Relaxed structures: Cu2HgSnSeTe3

In Cu2HgSnSeTe3, one Se atom in 4 was replaced by S, As or Br. All runs used one cell of 32 atoms, in which the atoms and the lattice relaxed.

S substituting for Se in Cu2HgSnSeTe3 (Cm), 1 in 4, relaxed in r2SCAN:
32
Lattice="0 8.6967 0 -8.6356 -4.3484 6.0557 8.7328 4.3484 6.0517" pbc="T T T"
Te 0.067 4.348 1.216
Se -0.01 0 1.267
Sn -2.033 0 2.917
Sn 2.346 4.348 2.866
Hg 2.178 8.697 2.911
Hg -2.175 4.348 2.968
Te -6.461 -2.192 4.715
Te -2.157 2.129 4.719
Te -6.461 2.192 4.715
Te 2.218 2.209 4.668
Te 2.218 6.488 4.668
Te 6.544 6.538 4.667
Te -2.157 6.567 4.719
Te 6.544 10.855 4.667
Cu 0.039 2.287 6.038
Cu 0.039 6.41 6.038
Cu 8.712 6.411 6.039
Cu 4.378 6.642 6.049
Cu 4.378 10.751 6.049
Cu 8.712 10.983 6.039
Cu -4.316 -1.944 6.148
Cu -4.316 1.944 6.148
Te -4.205 4.348 7.249
Se 0.051 4.348 7.319
Te 4.47 4.348 7.266
Te 0.139 8.697 7.263
Se 4.391 8.697 7.331
S -4.332 0 7.36
Hg -2.165 0 8.925
Sn -1.986 4.348 8.956
Hg 2.215 4.348 8.983
Sn 2.367 8.697 8.987

S substituting for Se in Cu2HgSnSeTe3 (Cm), 1 in 4, relaxed in PBEsol:
32
Lattice="0 8.6124 0 -8.5616 -4.3062 6.0055 8.6592 4.3062 6.0032" pbc="T T T"
Te 0.052 4.306 1.191
Se 0.013 8.612 1.236
Sn 2.329 4.306 2.846
Sn -2.011 0 2.896
Hg -2.164 4.306 2.936
Hg 2.157 8.612 2.878
Te 2.196 2.17 4.649
Te 2.196 6.443 4.649
Te 6.487 6.456 4.645
Te 6.487 10.768 4.645
Te -6.406 -2.153 4.696
Te -2.142 2.126 4.7
Te -6.406 2.153 4.696
Te -2.142 6.487 4.7
Cu 0.038 2.266 5.993
Cu 0.038 6.346 5.993
Cu 8.636 6.347 5.992
Cu 4.341 6.579 6.001
Cu 4.341 10.646 6.001
Cu 8.636 10.878 5.992
Cu -4.279 -1.925 6.1
Cu -4.279 1.925 6.1
Te -4.179 4.306 7.168
Se 0.075 4.306 7.241
Te 4.422 4.306 7.191
Te 0.125 8.612 7.191
S -4.27 0 7.282
Se 4.377 8.612 7.252
Hg -2.163 0 8.84
Sn -1.965 4.306 8.885
Hg 2.194 4.306 8.905
Sn 2.351 8.612 8.918

As substituting for Se in Cu2HgSnSeTe3 (Cm), 1 in 4, relaxed in r2SCAN:
32
Lattice="0 8.6758 0 -8.6477 -4.3379 6.0881 8.7462 4.3379 6.0858" pbc="T T T"
Cu 0.012 2.052 0.018
Cu 0.012 6.624 0.018
Te 0.087 4.338 1.243
Se 0.01 0 1.311
Sn -2.037 0 2.941
Hg -2.176 4.338 2.903
Sn 2.399 4.338 2.875
Hg 2.177 8.676 3.018
Te -6.465 -2.217 4.719
Te -6.465 2.217 4.719
Te -2.12 2.166 4.718
Te 2.209 2.228 4.733
Te 2.209 6.448 4.733
Te -2.12 6.51 4.718
Te 6.594 6.492 4.719
Te 6.594 10.86 4.719
Cu -4.297 -2.071 6.091
Cu -4.297 2.071 6.091
Cu 0.04 2.271 6.117
Cu 0.04 6.405 6.117
Cu 4.408 6.617 6.066
Cu 4.408 10.735 6.066
As -4.318 0 7.221
Te 4.473 4.338 7.326
Te -4.229 4.338 7.351
Se 0.034 4.338 7.394
Te 0.071 8.676 7.362
Se 4.39 8.676 7.354
Hg -2.417 0 8.932
Sn 2.334 8.676 8.977
Sn -1.989 4.338 9.063
Hg 2.212 4.338 9.051

As substituting for Se in Cu2HgSnSeTe3 (Cm), 1 in 4, relaxed in PBEsol:
32
Lattice="0 8.5922 0 -8.5729 -4.2961 6.0432 8.6691 4.2961 6.0386" pbc="T T T"
Cu 0.009 2.033 0.022
Cu 0.009 6.559 0.022
Te 0.08 4.296 1.225
Se 0.027 8.592 1.282
Sn -2.021 0 2.922
Hg -2.166 4.296 2.874
Sn 2.394 4.296 2.852
Hg 2.143 8.592 2.984
Te -6.414 -2.179 4.703
Te -6.414 2.179 4.703
Te -2.104 2.163 4.7
Te 2.187 2.193 4.712
Te -2.104 6.429 4.7
Te 2.187 6.4 4.712
Te 6.532 6.414 4.702
Te 6.532 10.771 4.702
Cu -4.261 -2.062 6.039
Cu -4.261 2.062 6.039
Cu 4.364 6.554 6.023
Cu 4.364 10.63 6.023
Cu 0.038 2.253 6.07
Cu 0.038 6.34 6.07
As -4.251 0 7.149
Te 0.052 0 7.288
Te -4.212 4.296 7.284
Se 0.052 4.296 7.32
Te 4.416 4.296 7.253
Se 4.37 8.592 7.279
Hg -2.367 0 8.874
Sn 2.313 8.592 8.912
Sn -1.973 4.296 8.996
Hg 2.184 4.296 8.976

Br substituting for Se in Cu2HgSnSeTe3 (Cm), 1 in 4, relaxed in r2SCAN:
32
Lattice="0 8.7238 0 -8.7444 -4.3619 6.2161 8.7435 4.3619 6.0704" pbc="T T T"
Te 0.153 4.362 1.222
Se -0.042 0 1.292
Hg -2.085 4.362 2.889
Sn -2.077 0 2.955
Sn 2.397 4.362 3.026
Hg 2.127 8.724 3.009
Te -2.167 2.196 4.701
Te -2.167 6.528 4.701
Te -6.632 -2.22 4.791
Te -6.632 2.22 4.791
Te 2.092 2.171 4.826
Te 2.092 6.553 4.826
Te 6.472 6.627 4.768
Te 6.472 10.821 4.768
Cu -4.373 2.239 5.971
Cu -4.373 6.484 5.971
Cu 8.691 6.438 6.088
Cu 8.691 11.01 6.088
Cu -0.079 2.306 6.197
Cu -0.079 6.418 6.197
Cu 4.274 6.666 6.151
Cu 4.274 10.781 6.151
Br -4.146 0 7.219
Te 4.406 4.362 7.344
Te -4.375 4.362 7.425
Te 0.051 8.724 7.392
Se 4.374 8.724 7.433
Se -0.059 4.362 7.474
Sn -2.111 4.362 9.106
Hg 2.188 4.362 9.104
Sn 2.334 8.724 9.064
Hg -1.796 0 9.443

Br substituting for Se in Cu2HgSnSeTe3 (Cm), 1 in 4, relaxed in PBEsol:
32
Lattice="0 8.639 0 -8.6687 -4.3195 6.1449 8.6816 4.3195 6.0202" pbc="T T T"
Te 0.124 4.32 1.196
Se -0.014 0 1.256
Sn -2.054 0 2.924
Hg -2.096 4.32 2.869
Sn 2.361 4.32 2.99
Hg 2.11 8.639 2.953
Te -2.148 2.183 4.68
Te -2.148 6.456 4.68
Te 6.429 6.548 4.745
Te 6.429 10.73 4.745
Te -6.573 -2.176 4.762
Te 2.092 2.133 4.784
Te -6.573 2.176 4.762
Te 2.092 6.506 4.784
Cu -4.337 2.187 5.935
Cu -4.337 6.452 5.935
Cu 8.628 6.372 6.032
Cu 8.628 10.906 6.032
Cu -0.065 2.284 6.127
Cu -0.065 6.355 6.127
Cu 4.254 6.602 6.094
Cu 4.254 10.676 6.094
Br -4.109 0 7.173
Te -4.334 4.32 7.33
Te 4.368 4.32 7.261
Te 0.062 8.639 7.296
Se 4.371 8.639 7.341
Se -0.018 4.32 7.372
Sn -2.073 4.32 9.014
Hg 2.164 4.32 9.006
Sn 2.33 8.639 8.988
Hg -1.793 0 9.316
